Relaxed structures: Zr3TiMo2N6

Films of Zr3TiMo2N6 were cut with (100) or (110) faces. Each has the bulk's composition, and bare surfaces. Indices refer to the conventional cell of the ordered crystal (C2/m). The in-plane lattice was held at the bulk's, and all atoms relaxed.

Zr3TiMo2N6 (C2/m), relaxed in PBEsol:
{"group": "C2/m", "cell": {"a": 15.503, "b": 3.014, "c": 5.659, "beta": 90.06}, "sites": [["Mo", "4i", 0.1771, 0, 0.4984], ["N", "4i", 0.0542, 0, 0.2476], ["N", "4i", 0.1145, 0.5, 0.7375], ["N", "4i", 0.2212, 0.5, 0.2532], ["Ti", "2b", 0, 0.5, 0], ["Zr", "2d", 0, 0.5, 0.5], ["Zr", "4i", 0.161, 0, 0.9975]]}

Zr3TiMo2N6 (C2/m), relaxed in r2SCAN+D3(BJ):
{"group": "C2/m", "cell": {"a": 15.669, "b": 3.039, "c": 5.628, "beta": 90.21}, "sites": [["Mo", "4i", 0.179, 0, 0.4974], ["N", "4i", 0.0541, 0, 0.2489], ["N", "4i", 0.1143, 0.5, 0.7363], ["N", "4i", 0.2213, 0.5, 0.2472], ["Ti", "2b", 0, 0.5, 0], ["Zr", "2d", 0, 0.5, 0.5], ["Zr", "4i", 0.1593, 0, 0.9962]]}

The (100) surface of Zr3TiMo2N6 (C2/m), 15.5 Å film, relaxed in r2SCAN:
24
Lattice="3.0527 0 0 0 5.6395 0 0 0 27.6123" pbc="T T F"
N 0 4.136 6.696
Zr 1.526 5.544 7.1
Mo 1.526 2.854 7.465
N 0 1.338 8.111
N 1.526 4.446 9.044
Ti 0 0.049 9.817
Zr 0 2.836 9.812
N 1.526 1.389 10.741
N 0 4.163 11.687
Zr 1.526 5.615 12.402
Mo 1.526 2.805 12.687
N 0 1.4 13.344
N 1.526 4.219 14.268
Mo 0 2.814 14.925
Zr 0 0.003 15.21
N 1.526 1.455 15.926
N 0 4.23 16.871
Zr 1.526 2.782 17.801
Ti 1.526 5.57 17.796
N 0 1.173 18.569
N 1.526 4.28 19.501
Mo 0 2.764 20.147
Zr 0 0.075 20.513
N 1.526 1.483 20.916

The (100) surface of Zr3TiMo2N6 (C2/m), 15.5 Å film, relaxed in PBEsol:
24
Lattice="3.0138 0 0 0 5.659 0 0 0 27.6123" pbc="T T F"
N 0 4.126 6.788
Zr 1.507 5.576 7.233
Mo 1.507 2.891 7.543
N 0 1.371 8.15
N 1.507 4.396 9.08
Ti 0 0.022 9.915
Zr 0 2.82 9.909
N 1.507 1.377 10.779
N 0 4.178 11.698
Zr 1.507 5.636 12.446
Mo 1.507 2.811 12.673
N 0 1.437 13.352
N 1.507 4.201 14.26
Mo 0 2.827 14.939
Zr 0 0.002 15.166
N 1.507 1.46 15.914
N 0 4.261 16.834
Zr 1.507 2.818 17.704
Ti 1.507 5.616 17.697
N 0 1.242 18.532
N 1.507 4.267 19.462
Mo 0 2.747 20.069
Zr 0 0.062 20.379
N 1.507 1.512 20.825

The (100) surface of Zr3TiMo2N6 (C2/m), 15.5 Å film, relaxed in r2SCAN+D3(BJ):
24
Lattice="3.0397 0 0 0 5.6275 0 0 0 27.6123" pbc="T T F"
N 0 4.126 6.712
Zr 1.52 5.537 7.114
Mo 1.52 2.844 7.479
N 0 1.336 8.14
N 1.52 4.44 9.064
Ti 0 0.053 9.831
Zr 0 2.834 9.831
N 1.52 1.39 10.756
N 0 4.151 11.696
Zr 1.52 5.602 12.412
Mo 1.52 2.797 12.688
N 0 1.395 13.346
N 1.52 4.211 14.266
Mo 0 2.81 14.924
Zr 0 0.004 15.2
N 1.52 1.456 15.916
N 0 4.216 16.856
Zr 1.52 2.772 17.782
Ti 1.52 5.553 17.782
N 0 1.167 18.549
N 1.52 4.271 19.472
Mo 0 2.762 20.134
Zr 0 0.069 20.498
N 1.52 1.48 20.9

The (110) surface of Zr3TiMo2N6 (C2/m), 8.9 Å film, relaxed in r2SCAN:
36
Lattice="5.6395 -0.0068 0 -0.0165 8.0211 0 0 0 21.5541" pbc="T T F"
N 2.248 0.921 6.605
Zr 0.668 2.538 6.656
N 4.59 3.928 7.275
N 5.138 1.042 7.408
Zr 3.721 7.328 7.41
Mo 3.437 2.303 7.53
N 1.963 6.059 7.622
Ti 1.052 7.822 7.659
N 1.55 3.093 8.45
Zr 0.251 5.086 8.513
Mo 3.041 4.654 8.841
N 4.318 6.485 9.233
N 1.348 0.295 9.581
Zr 5.552 1.887 9.644
Mo 2.8 2.098 9.951
N 4.358 3.69 10.23
N 1.397 5.415 10.446
Zr 2.804 7.142 10.777
Ti 5.624 7.138 10.777
N 4.228 0.847 11.108
N 1.267 2.573 11.324
Mo 2.825 4.165 11.603
Zr 0.073 4.375 11.91
N 4.277 5.967 11.973
N 1.29 7.798 12.321
Mo 2.584 1.608 12.713
Zr 5.374 1.176 13.041
N 4.075 3.169 13.104
N 3.662 0.203 13.932
Ti 4.557 6.462 13.895
Mo 2.188 3.959 14.024
N 0.487 5.22 14.146
Zr 1.888 6.955 14.144
N 1.035 2.334 14.28
Zr 4.957 3.724 14.898
N 3.377 5.342 14.949

The (110) surface of Zr3TiMo2N6 (C2/m), 8.9 Å film, relaxed in PBEsol:
36
Lattice="5.659 -0.0003 0 -0.0074 7.8967 0 0 0 21.5541" pbc="T T F"
N 2.23 0.925 6.664
Zr 0.621 2.531 6.713
N 4.572 3.922 7.305
N 5.109 1.022 7.412
Zr 3.69 7.214 7.439
Mo 3.438 2.274 7.534
N 1.937 5.965 7.652
Ti 1.02 7.713 7.7
N 1.567 3.053 8.487
Zr 0.242 4.997 8.577
Mo 3.039 4.609 8.852
N 4.318 6.377 9.252
N 1.361 0.309 9.6
Zr 5.579 1.882 9.656
Mo 2.799 2.042 9.965
N 4.35 3.634 10.236
N 1.425 5.324 10.45
Zr 2.822 7.034 10.777
Ti 5.652 7.034 10.777
N 4.227 0.847 11.104
N 1.302 2.537 11.318
Mo 2.853 4.13 11.589
Zr 0.073 4.289 11.898
N 4.291 5.862 11.955
N 1.327 7.691 12.302
Mo 2.612 1.562 12.702
Zr 5.41 1.175 12.977
N 4.085 3.119 13.068
N 3.714 0.206 13.902
Ti 4.624 6.355 13.854
Mo 2.214 3.897 14.02
N 0.543 5.149 14.142
Zr 1.955 6.854 14.116
N 1.08 2.249 14.249
Zr 5.03 3.64 14.841
N 3.422 5.246 14.89

The (110) surface of Zr3TiMo2N6 (C2/m), 8.9 Å film, relaxed in r2SCAN+D3(BJ):
36
Lattice="5.6275 -0.0076 0 -0.0176 7.9808 0 0 0 21.5541" pbc="T T F"
N 2.242 0.918 6.602
Zr 0.662 2.535 6.657
N 4.573 3.923 7.271
N 5.124 1.039 7.412
Zr 3.71 7.288 7.408
Mo 3.426 2.296 7.531
N 1.953 6.024 7.622
Ti 1.047 7.784 7.664
N 1.541 3.079 8.455
Zr 0.245 5.06 8.523
Mo 3.029 4.635 8.849
N 4.306 6.458 9.236
N 1.347 0.294 9.583
Zr 5.536 1.878 9.641
Mo 2.789 2.083 9.954
N 4.351 3.674 10.229
N 1.395 5.386 10.446
Zr 2.797 7.105 10.777
Ti 5.611 7.102 10.777
N 4.217 0.844 11.108
N 1.261 2.556 11.325
Mo 2.823 4.147 11.6
Zr 0.077 4.352 11.913
N 4.265 5.936 11.971
N 1.288 7.753 12.318
Mo 2.584 1.595 12.705
Zr 5.368 1.17 13.031
N 4.071 3.151 13.099
N 3.659 0.206 13.932
Ti 4.548 6.427 13.891
Mo 2.186 3.934 14.023
N 0.489 5.191 14.142
Zr 1.884 6.923 14.146
N 1.04 2.307 14.284
Zr 4.95 3.695 14.897
N 3.37 5.312 14.952
